Relaxed structures: Ta3WCr8

In Ta3WCr8, one Cr atom in 24 (site 2 of 4) was replaced by V or Mn. All runs used one cell of 36 atoms, in which the atoms and the lattice relaxed.

Ta3WCr8 (P3m1), relaxed in r2SCAN:
{"group": "P3m1", "cell": {"a": 4.849, "c": 7.947}, "sites": [["Cr", "1b", "1/3", "2/3", 0.0584], ["Cr", "1b", "1/3", "2/3", 0.5558], ["Cr", "3d", 0.1634, 0.3268, 0.3056], ["Cr", "3d", 0.5036, 0.0072, 0.8084], ["Ta", "1a", 0, 0, 0.0001], ["Ta", "1a", 0, 0, 0.6171], ["Ta", "1c", "2/3", "1/3", 0.495], ["W", "1c", "2/3", "1/3", 0.1148]]}

Ta3WCr8 (P3m1), relaxed in PBEsol:
{"group": "P3m1", "cell": {"a": 4.82, "c": 7.919}, "sites": [["Cr", "1b", "1/3", "2/3", 0.4441], ["Cr", "1b", "1/3", "2/3", 0.9419], ["Cr", "3d", 0.1633, 0.3265, 0.6944], ["Cr", "3d", 0.5036, 0.0073, 0.1918], ["Ta", "1a", 0, 0, 0.3825], ["Ta", "1a", 0, 0, 0.9999], ["Ta", "1c", "2/3", "1/3", 0.505], ["W", "1c", "2/3", "1/3", 0.8852]]}

Ta3WCr8 (P3m1), relaxed in r2SCAN+SOC:
{"group": "P3m1", "cell": {"a": 4.848, "c": 7.943}, "sites": [["Cr", "1b", "1/3", "2/3", 0.0583], ["Cr", "1b", "1/3", "2/3", 0.5558], ["Cr", "3d", 0.1634, 0.3269, 0.3055], ["Cr", "3d", 0.5035, 0.007, 0.8084], ["Ta", "1a", 0, 0, 0.6173], ["Ta", "1a", 0, 0, 0.9999], ["Ta", "1c", "2/3", "1/3", 0.4949], ["W", "1c", "2/3", "1/3", 0.1152]]}

Ta3WCr8 (P3m1), relaxed in HSE06:
{"group": "P3m1", "cell": {"a": 4.835, "c": 7.88}, "sites": [["Cr", "1b", "1/3", "2/3", 0.059], ["Cr", "1b", "1/3", "2/3", 0.5558], ["Cr", "3d", 0.164, 0.328, 0.3056], ["Cr", "3d", 0.5032, 0.0064, 0.8085], ["Ta", "1a", 0, 0, 0.0015], ["Ta", "1a", 0, 0, 0.6154], ["Ta", "1c", "2/3", "1/3", 0.4963], ["W", "1c", "2/3", "1/3", 0.1126]]}

Ta3WCr8 (P3m1), relaxed in HISS:
{"group": "P3m1", "cell": {"a": 4.828, "c": 7.821}, "sites": [["Cr", "1b", "1/3", "2/3", 0.4446], ["Cr", "1b", "1/3", "2/3", 0.9398], ["Cr", "3d", 0.1645, 0.3291, 0.6946], ["Cr", "3d", 0.5026, 0.0053, 0.1913], ["Ta", "1a", 0, 0, 0.3856], ["Ta", "1a", 0, 0, 0.9976], ["Ta", "1c", "2/3", "1/3", 0.5029], ["W", "1c", "2/3", "1/3", 0.8889]]}

V substituting for Cr (site 2 of 4) in Ta3WCr8 (P3m1), 1 in 24, relaxed in r2SCAN:
{"group": "P31m", "cell": {"a": 8.407, "c": 7.961}, "sites": [["Cr", "1a", 0, 0, 0.4437], ["Cr", "2b", "1/3", "2/3", 0.4444], ["Cr", "2b", "1/3", "2/3", 0.9415], ["Cr", "3c", 0, 0.1715, 0.1942], ["Cr", "3c", 0, 0.8287, 0.6918], ["Cr", "6d", 0.1635, 0.4968, 0.1914], ["Cr", "6d", 0.1637, 0.6666, 0.6948], ["Ta", "3c", 0, 0.3338, 0.5047], ["Ta", "3c", 0, 0.6662, 0.3831], ["Ta", "3c", 0, 0.6662, 0.001], ["V", "1a", 0, 0, 0.9412], ["W", "3c", 0, 0.3332, 0.884]]}

V substituting for Cr (site 2 of 4) in Ta3WCr8 (P3m1), 1 in 24, relaxed in PBEsol:
{"group": "P31m", "cell": {"a": 8.359, "c": 7.929}, "sites": [["Cr", "1a", 0, 0, 0.4439], ["Cr", "2b", "1/3", "2/3", 0.4444], ["Cr", "2b", "1/3", "2/3", 0.9417], ["Cr", "3c", 0, 0.1714, 0.1941], ["Cr", "3c", 0, 0.8286, 0.692], ["Cr", "6d", 0.1634, 0.4967, 0.1915], ["Cr", "6d", 0.1636, 0.6666, 0.6948], ["Ta", "3c", 0, 0.3338, 0.5047], ["Ta", "3c", 0, 0.666, 0.0011], ["Ta", "3c", 0, 0.6662, 0.3828], ["V", "1a", 0, 0, 0.9414], ["W", "3c", 0, 0.3334, 0.8839]]}

V substituting for Cr (site 2 of 4) in Ta3WCr8 (P3m1), 1 in 24, relaxed in r2SCAN+SOC:
{"group": "P31m", "cell": {"a": 8.406, "c": 7.957}, "sites": [["Cr", "1a", 0, 0, 0.4437], ["Cr", "2b", "1/3", "2/3", 0.4444], ["Cr", "2b", "1/3", "2/3", 0.9416], ["Cr", "3c", 0, 0.1714, 0.1943], ["Cr", "3c", 0, 0.8287, 0.6918], ["Cr", "6d", 0.1635, 0.4968, 0.1914], ["Cr", "6d", 0.1637, 0.6666, 0.6949], ["Ta", "3c", 0, 0.3338, 0.5048], ["Ta", "3c", 0, 0.6661, 0.383], ["Ta", "3c", 0, 0.6662, 0.0011], ["V", "1a", 0, 0, 0.9413], ["W", "3c", 0, 0.3332, 0.8837]]}

V substituting for Cr (site 2 of 4) in Ta3WCr8 (P3m1), 1 in 24, relaxed in HSE06:
{"group": "P31m", "cell": {"a": 8.383, "c": 7.897}, "sites": [["Cr", "1a", 0, 0, 0.4427], ["Cr", "2b", "1/3", "2/3", 0.4452], ["Cr", "2b", "1/3", "2/3", 0.9405], ["Cr", "3c", 0, 0.1715, 0.1946], ["Cr", "3c", 0, 0.8295, 0.6911], ["Cr", "6d", 0.1639, 0.4975, 0.1911], ["Cr", "6d", 0.1641, 0.6667, 0.6951], ["Ta", "3c", 0, 0.3342, 0.5035], ["Ta", "3c", 0, 0.6661, 0.3847], ["Ta", "3c", 0, 0.6672, 0.9999], ["V", "1a", 0, 0, 0.9412], ["W", "3c", 0, 0.3326, 0.8857]]}

V substituting for Cr (site 2 of 4) in Ta3WCr8 (P3m1), 1 in 24, relaxed in HISS:
{"group": "P31m", "cell": {"a": 8.392, "c": 7.809}, "sites": [["Cr", "1a", 0, 0, 0.4246], ["Cr", "2b", "1/3", "2/3", 0.4576], ["Cr", "2b", "1/3", "2/3", 0.9288], ["Cr", "3c", 0, 0.1763, 0.1955], ["Cr", "3c", 0, 0.8364, 0.6892], ["Cr", "6d", 0.1652, 0.6741, 0.6975], ["Cr", "6d", 0.1662, 0.5025, 0.1916], ["Ta", "3c", 0, 0.3405, 0.5035], ["Ta", "3c", 0, 0.6695, 0.3847], ["Ta", "3c", 0, 0.6707, 0.999], ["V", "1a", 0, 0, 0.9458], ["W", "3c", 0, 0.3365, 0.8858]]}

Mn substituting for Cr (site 2 of 4) in Ta3WCr8 (P3m1), 1 in 24, relaxed in r2SCAN:
{"group": "P31m", "cell": {"a": 8.384, "c": 7.95}, "sites": [["Cr", "1a", 0, 0, 0.4445], ["Cr", "2b", "1/3", "2/3", 0.4437], ["Cr", "2b", "1/3", "2/3", 0.9417], ["Cr", "3c", 0, 0.1696, 0.1914], ["Cr", "3c", 0, 0.8312, 0.695], ["Cr", "6d", 0.1628, 0.4962, 0.1916], ["Cr", "6d", 0.1631, 0.6668, 0.6942], ["Mn", "1a", 0, 0, 0.9434], ["Ta", "3c", 0, 0.3332, 0.5055], ["Ta", "3c", 0, 0.6668, 0.3822], ["Ta", "3c", 0, 0.6679, 0.9988], ["W", "3c", 0, 0.3337, 0.8864]]}

Mn substituting for Cr (site 2 of 4) in Ta3WCr8 (P3m1), 1 in 24, relaxed in PBEsol:
{"group": "P31m", "cell": {"a": 8.336, "c": 7.923}, "sites": [["Cr", "1a", 0, 0, 0.4445], ["Cr", "2b", "1/3", "2/3", 0.4438], ["Cr", "2b", "1/3", "2/3", 0.942], ["Cr", "3c", 0, 0.1698, 0.1914], ["Cr", "3c", 0, 0.8308, 0.695], ["Cr", "6d", 0.1628, 0.4961, 0.1917], ["Cr", "6d", 0.163, 0.6668, 0.6942], ["Mn", "1a", 0, 0, 0.9432], ["Ta", "3c", 0, 0.3332, 0.5056], ["Ta", "3c", 0, 0.6668, 0.382], ["Ta", "3c", 0, 0.6679, 0.9989], ["W", "3c", 0, 0.3335, 0.886]]}

Mn substituting for Cr (site 2 of 4) in Ta3WCr8 (P3m1), 1 in 24, relaxed in r2SCAN+SOC:
{"group": "P31m", "cell": {"a": 8.384, "c": 7.947}, "sites": [["Cr", "1a", 0, 0, 0.4445], ["Cr", "2b", "1/3", "2/3", 0.4438], ["Cr", "2b", "1/3", "2/3", 0.9418], ["Cr", "3c", 0, 0.1696, 0.1913], ["Cr", "3c", 0, 0.8312, 0.6952], ["Cr", "6d", 0.1628, 0.4963, 0.1916], ["Cr", "6d", 0.1631, 0.6667, 0.6942], ["Mn", "1a", 0, 0, 0.9433], ["Ta", "3c", 0, 0.3332, 0.5055], ["Ta", "3c", 0, 0.6668, 0.3822], ["Ta", "3c", 0, 0.6679, 0.9991], ["W", "3c", 0, 0.3336, 0.8857]]}

Mn substituting for Cr (site 2 of 4) in Ta3WCr8 (P3m1), 1 in 24, relaxed in HSE06:
{"group": "P31m", "cell": {"a": 8.35, "c": 7.905}, "sites": [["Cr", "1a", 0, 0, 0.4443], ["Cr", "2b", "1/3", "2/3", 0.4435], ["Cr", "2b", "1/3", "2/3", 0.9405], ["Cr", "3c", 0, 0.1692, 0.192], ["Cr", "3c", 0, 0.8326, 0.6941], ["Cr", "6d", 0.1629, 0.4966, 0.1918], ["Cr", "6d", 0.1633, 0.6668, 0.6933], ["Mn", "1a", 0, 0, 0.945], ["Ta", "3c", 0, 0.3331, 0.5052], ["Ta", "3c", 0, 0.6666, 0.3835], ["Ta", "3c", 0, 0.6679, 0.9959], ["W", "3c", 0, 0.3341, 0.8905]]}

Mn substituting for Cr (site 2 of 4) in Ta3WCr8 (P3m1), 1 in 24, relaxed in HISS:
{"group": "P31m", "cell": {"a": 8.332, "c": 7.859}, "sites": [["Cr", "1a", 0, 0, 0.4446], ["Cr", "2b", "1/3", "2/3", 0.4437], ["Cr", "2b", "1/3", "2/3", 0.9384], ["Cr", "3c", 0, 0.1689, 0.1926], ["Cr", "3c", 0, 0.8338, 0.6941], ["Cr", "6d", 0.1633, 0.4975, 0.1914], ["Cr", "6d", 0.1636, 0.6667, 0.693], ["Mn", "1a", 0, 0, 0.947], ["Ta", "3c", 0, 0.3329, 0.5045], ["Ta", "3c", 0, 0.6664, 0.3844], ["Ta", "3c", 0, 0.6684, 0.995], ["W", "3c", 0, 0.334, 0.8921]]}
